Relaxed structures: WTiMo2Te8

One point defect at a time was put into WTiMo2Te8: Mo vacancy; Te vacancy (site 3 of 4); W interstitial. The perfect cell has 24 atoms. Its lattice was held, and the atoms relaxed.

A neutral Mo vacancy in WTiMo2Te8 (Cm), 24-atom cell, relaxed in rVV10:
23
Lattice="7.264 0 0 -3.632 0 6.331 -1.816 -14.0395 -3.1655" pbc="T T T"
Te 1.839 -12.166 -1.055
Te -1.801 -12.135 -1.052
Mo 5.378 -7.08 -1.121
Mo 1.76 -7.029 -0.968
Te 1.511 -9.049 0.888
Te -1.575 -5.147 0.88
W -1.936 -14.024 0.973
W 1.948 -14.03 0.983
Te -1.919 -8.706 1.036
Ti 1.833 0 1.152
Ti 5.478 -0.007 1.212
Te 2.151 -5.486 1.256
Te 0.009 -12.336 2.087
Te -3.621 -12.201 2.148
Mo 0.067 -7.004 2.072
Te 0.022 -1.886 2.119
Te 3.655 -1.881 2.123
Te -3.707 -8.627 3.962
Te -0.099 -8.835 4.173
Te -0.071 -5.237 4.203
Te -3.67 -5.082 4.58
Te 1.811 -1.686 5.239
Te -1.8 -1.824 5.315

A neutral Te vacancy (site 3 of 4) in WTiMo2Te8 (Cm), 24-atom cell, relaxed in rVV10:
23
Lattice="7.264 0 0 -3.632 0 6.331 -1.816 -14.0395 -3.1655" pbc="T T T"
Ti 0.002 -14.03 -1.978
Ti 3.629 -14.036 -1.978
Te -1.817 -12.148 -1.05
Mo 5.449 -7.011 -1.06
Te 1.816 -12.146 -1.047
Mo 1.819 -7.026 -1.001
Te -1.818 -8.823 1.038
Te 1.816 -5.206 1.037
Te -1.818 -5.24 1.087
Te -3.633 -12.267 2.106
Te 0 -12.267 2.108
Mo 0.06 -7.025 2.065
Mo 3.57 -7.025 2.068
Te 0.001 -1.876 2.109
Te 3.63 -1.879 2.109
W 0.001 0.001 4.15
W 3.629 -0.007 4.15
Te -3.638 -8.816 4.212
Te 0.011 -8.816 4.208
Te -3.596 -5.236 4.189
Te -0.033 -5.237 4.188
Te -1.816 -1.762 5.276
Te 1.814 -1.768 5.276

A neutral W interstitial in WTiMo2Te8 (Cm), 24-atom cell, relaxed in rVV10:
25
Lattice="7.264 0 0 -3.632 0 6.331 -1.816 -14.0395 -3.1655" pbc="T T T"
Te -1.762 -12.212 -1.081
Te 1.809 -12.148 -1.137
Mo 1.803 -7.028 -1.111
Mo 5.443 -7.009 -1.113
Ti 5.756 0 0.416
Te -1.84 -8.812 0.99
Te 1.821 -8.82 0.994
Te -1.817 -5.222 1.01
Te 1.802 -5.211 0.99
Ti 1.903 0 1.053
Te -3.684 -12.307 2.033
Te -0.024 -11.852 2.021
Te 3.625 -1.891 2.029
Mo -0.005 -7.03 2.053
Mo 3.619 -7.011 2.055
Te 0.054 -1.828 2.084
W 5.391 0 2.926
Te -3.646 -8.828 4.156
Te -0.001 -8.818 4.176
Te -3.627 -5.219 4.159
Te -0.024 -5.227 4.156
W 3.164 0 4.217
W 0.294 0 4.365
Te 1.792 -2.187 5.187
Te -1.868 -1.733 5.198
